Relaxed structures: BiInF6

In BiInF6, every Bi atom was replaced by Y, Sb or Tl. Each began in the structure of BiInF6, and the atoms and the lattice relaxed within its symmetry.

BiInF6 (R-3), relaxed in GAM (VASP) (doubtful: it relaxed to a cell whose proportions differ from the given one's by over 8%):
{"group": "R-3", "cell": {"a": 5.855, "c": 15.285}, "sites": [["Bi", "3a", 0, 0, 0], ["F", "18f", 0.0156, 0.4072, 0.2466], ["In", "3b", 0, 0, 0.5]]}

BiInF6 (R-3), relaxed in sX-LDA (VASP) (doubtful: it relaxed to a cell whose proportions differ from the given one's by over 8%):
{"group": "R-3", "cell": {"a": 5.866, "c": 14.77}, "sites": [["Bi", "3a", 0, 0, 0], ["F", "18f", 0.0153, 0.5773, 0.2465], ["In", "3b", 0, 0, 0.5]]}

BiInF6 (R-3), relaxed in LDA (SIESTA):
{"group": "R-3", "cell": {"a": 5.034, "c": 15.556}, "sites": [["Bi", "3a", 0, 0, 0], ["F", "18f", 0.0096, 0.3669, 0.9138], ["In", "3b", 0, 0, 0.5]]}

YInF6 (R-3), relaxed in PBEsol (GPAW):
{"group": "R-3", "cell": {"a": 5.924, "c": 14.67}, "sites": [["F", "18f", 0.0065, 0.4647, 0.2484], ["In", "3b", 0, 0, 0.5], ["Y", "3a", 0, 0, 0]]}

YInF6 (R-3), relaxed in LDA (SIESTA) (doubtful: it relaxed to a cell whose proportions differ from the given one's by over 8%):
{"group": "R-3", "cell": {"a": 4.993, "c": 15.399}, "sites": [["F", "18f", 0.0003, 0.3436, 0.9153], ["In", "3b", 0, 0, 0.5], ["Y", "3a", 0, 0, 0]]}

SbInF6 (R-3), relaxed in r2SCAN (VASP):
{"group": "R-3", "cell": {"a": 5.387, "c": 15.237}, "sites": [["F", "18f", 0.0088, 0.6416, 0.2478], ["In", "3b", 0, 0, 0.5], ["Sb", "3a", 0, 0, 0]]}

SbInF6 (R-3), relaxed in PBEsol (GPAW) (doubtful: it relaxed to a cell whose proportions differ from the given one's by over 8%):
{"group": "R-3", "cell": {"a": 5.694, "c": 14.863}, "sites": [["F", "18f", 0.0086, 0.4043, 0.2481], ["In", "3b", 0, 0, 0.5], ["Sb", "3a", 0, 0, 0]]}

SbInF6 (R-3), relaxed in GAM (VASP) (doubtful: it relaxed to a cell whose proportions differ from the given one's by over 8%):
{"group": "R-3", "cell": {"a": 5.773, "c": 14.995}, "sites": [["F", "18f", 0.0079, 0.4065, 0.2482], ["In", "3b", 0, 0, 0.5], ["Sb", "3a", 0, 0, 0]]}

SbInF6 (R-3), relaxed in sX-LDA (VASP) (doubtful: it relaxed to a cell whose proportions differ from the given one's by over 8%):
{"group": "R-3", "cell": {"a": 5.844, "c": 14.458}, "sites": [["F", "18f", 0.0072, 0.5509, 0.2483], ["In", "3b", 0, 0, 0.5], ["Sb", "3a", 0, 0, 0]]}

SbInF6 (R-3), relaxed in LDA (SIESTA) (doubtful: it relaxed to a cell whose proportions differ from the given one's by over 8%):
{"group": "R-3", "cell": {"a": 5.002, "c": 15.324}, "sites": [["F", "18f", 0.0101, 0.3577, 0.9145], ["In", "3b", 0, 0, 0.5], ["Sb", "3a", 0, 0, 0]]}

TlInF6 (R-3), relaxed in r2SCAN (VASP):
{"group": "R-3", "cell": {"a": 5.241, "c": 15.139}, "sites": [["F", "18f", 0.0079, 0.6575, 0.248], ["In", "3b", 0, 0, 0.5], ["Tl", "3a", 0, 0, 0]]}

TlInF6 (R-3), relaxed in LDA (SIESTA):
{"group": "R-3", "cell": {"a": 4.981, "c": 14.99}, "sites": [["F", "18f", 0.0098, 0.6915, 0.248], ["In", "3b", 0, 0, 0.5], ["Tl", "3a", 0, 0, 0]]}

TlInF6 (R-3), held on the lattice of BiInF6, relaxed in r2SCAN (VASP):
{"group": "R-3", "cell": {"a": 5.416, "c": 15.561}, "sites": [["F", "18f", 0.0062, 0.3805, 0.2476], ["In", "3b", 0, 0, 0.5], ["Tl", "3a", 0, 0, 0]]}

TlInF6 (R-3), held on the lattice of BiInF6, relaxed in PBEsol (GPAW):
{"group": "R-3", "cell": {"a": 5.702, "c": 15.182}, "sites": [["F", "18f", 0.0062, 0.5884, 0.2479], ["In", "3b", 0, 0, 0.5], ["Tl", "3a", 0, 0, 0]]}

TlInF6 (R-3), held on the lattice of BiInF6, relaxed in LDA (SIESTA):
{"group": "R-3", "cell": {"a": 5.034, "c": 15.553}, "sites": [["F", "18f", 0.0024, 0.659, 0.9142], ["In", "3b", 0, 0, 0.5], ["Tl", "3a", 0, 0, 0]]}
